Relaxed structures: FeAsTe

In FeAsTe, a fraction x of the Te atoms was replaced by Se. Every composition used one cell of 12 atoms with 4 of these sites, and the atoms and the lattice relaxed.

FeAsTe (P21/c), relaxed in r2SCAN (VASP):
{"group": "P2_1/c", "cell": {"a": 6.199, "b": 6.099, "c": 6.224, "beta": 114.17}, "sites": [["As", "4e", 0.143, 0.648, 0.3377], ["Fe", "4e", 0.2148, 0.5094, 0.708], ["Te", "4e", 0.3465, 0.1287, 0.6342]]}

FeAsTe (P21/c), relaxed in PBEsol (VASP):
{"group": "P2_1/c", "cell": {"a": 6.145, "b": 6.039, "c": 6.188, "beta": 114.63}, "sites": [["As", "4e", 0.1433, 0.6513, 0.3376], ["Fe", "4e", 0.2156, 0.5082, 0.7071], ["Te", "4e", 0.3473, 0.1306, 0.6324]]}

Fe4As4Te3Se (P1), relaxed in PBEsol (VASP):
12
Lattice="6.0856 0.0241 -0.0252 0.0236 5.9849 -0.0127 -2.5189 -0.0218 5.5892" pbc="T T T"
Te 1.794 2.207 0.724
As 4.799 0.922 0.898
Fe 0.816 5.95 1.166
Fe 4.049 2.957 1.615
As 0.047 3.892 1.873
Te 3.062 5.214 2.033
Se 0.524 0.769 3.516
As 3.546 2.088 3.673
Fe -0.438 2.999 3.93
Fe 2.743 0.06 4.401
As -1.197 5.094 4.654
Te 1.797 3.77 4.823

Fe4As4Te3Se (P1), relaxed in HSE06 (VASP):
12
Lattice="6.0895 0.0103 -0.0114 0.0098 6.0564 -0.0069 -2.5079 -0.0109 5.5768" pbc="T T T"
Te 1.767 2.257 0.748
As 4.793 0.896 0.916
Fe 0.801 6.018 1.172
Fe 4.052 2.98 1.624
As 0.054 3.905 1.859
Te 3.084 5.293 2.029
Se 0.49 0.734 3.536
As 3.533 2.144 3.688
Fe -0.445 3.048 3.928
Fe 2.764 0.061 4.407
As -1.17 5.213 4.631
Te 1.827 3.787 4.813

Fe2As2TeSe (P-1), relaxed in PBEsol (VASP):
{"group": "P-1", "cell": {"a": 5.925, "b": 6.021, "c": 6.068, "alpha": 65.62, "beta": 89.09, "gamma": 88.99}, "sites": [["As", "2i", 0.152, 0.146, 0.162], ["As", "2i", 0.3534, 0.1464, 0.6673], ["Fe", "2i", 0.0019, 0.2177, 0.7956], ["Fe", "2i", 0.4925, 0.2251, 0.285], ["Se", "2i", 0.3712, 0.6527, 0.1299], ["Te", "2i", 0.1324, 0.651, 0.6322]]}

Fe4As4TeSe3 (P1), relaxed in PBEsol (VASP):
12
Lattice="5.9474 -0.0287 -0.012 -0.0281 5.8648 0.0157 -2.45 0.0264 5.4817" pbc="T T T"
Se 1.739 2.175 0.713
As 4.643 0.832 0.901
Fe 0.806 5.844 1.144
Fe 3.872 2.912 1.571
As 0.056 3.795 1.831
Se 2.951 5.094 2.028
Te 0.526 0.78 3.456
As 3.415 2.075 3.66
Fe -0.427 2.988 3.918
Fe 2.673 5.856 4.342
As -1.197 4.991 4.594
Se 1.731 3.698 4.77

Fe4As4TeSe3 (P1), relaxed in HSE06 (VASP):
12
Lattice="5.9501 -0.0166 0.0022 -0.0159 5.9388 0.0106 -2.438 0.017 5.4704" pbc="T T T"
Se 1.707 2.244 0.732
As 4.625 0.809 0.925
Fe 0.809 5.907 1.14
Fe 3.895 2.95 1.58
As 0.093 3.804 1.817
Se 3.003 5.204 2.008
Te 0.508 0.765 3.469
As 3.413 2.143 3.677
Fe -0.419 3.024 3.907
Fe 2.72 0.003 4.326
As -1.165 5.074 4.574
Se 1.788 3.709 4.744

FeAsSe (P21/c), relaxed in r2SCAN (VASP):
{"group": "P2_1/c", "cell": {"a": 5.92, "b": 5.854, "c": 5.968, "beta": 113.56}, "sites": [["As", "4e", 0.1516, 0.6424, 0.3326], ["Fe", "4e", 0.2265, 0.5025, 0.713], ["Se", "4e", 0.3466, 0.1266, 0.6333]]}

FeAsSe (P21/c), relaxed in PBEsol (VASP):
{"group": "P2_1/c", "cell": {"a": 5.869, "b": 5.797, "c": 5.935, "beta": 114.04}, "sites": [["As", "4e", 0.1515, 0.6452, 0.3318], ["Fe", "4e", 0.2281, 0.5003, 0.7121], ["Se", "4e", 0.3478, 0.1294, 0.6298]]}

FeAsSe (P21/c), relaxed in HSE06 (VASP):
{"group": "P2_1/c", "cell": {"a": 5.872, "b": 5.869, "c": 5.923, "beta": 113.85}, "sites": [["As", "4e", 0.1539, 0.6395, 0.3299], ["Fe", "4e", 0.2263, 0.5019, 0.7117], ["Se", "4e", 0.3432, 0.1235, 0.6333]]}
